Relaxed structures: In2Ga2PAs3

In In2Ga2PAs3, every P atom was replaced by N or Sb. Each began in the structure of In2Ga2PAs3, and the atoms and the lattice relaxed within its symmetry.

In2Ga2PAs3 (Pm), relaxed in PBEsol:
{"group": "Pm", "cell": {"a": 6.759, "b": 4.085, "c": 7.119, "beta": 90.09}, "sites": [["As", "1a", 0.1407, 0, 0.3497], ["As", "1a", 0.64, 0, 0.6547], ["As", "1b", 0.6137, 0.5, 0.1765], ["Ga", "1a", 0.0043, 0, 0.6691], ["Ga", "1a", 0.5039, 0, 0.3379], ["In", "1b", 0.0023, 0.5, 0.1639], ["In", "1b", 0.4884, 0.5, 0.8283], ["P", "1b", 0.1107, 0.5, 0.8198]]}
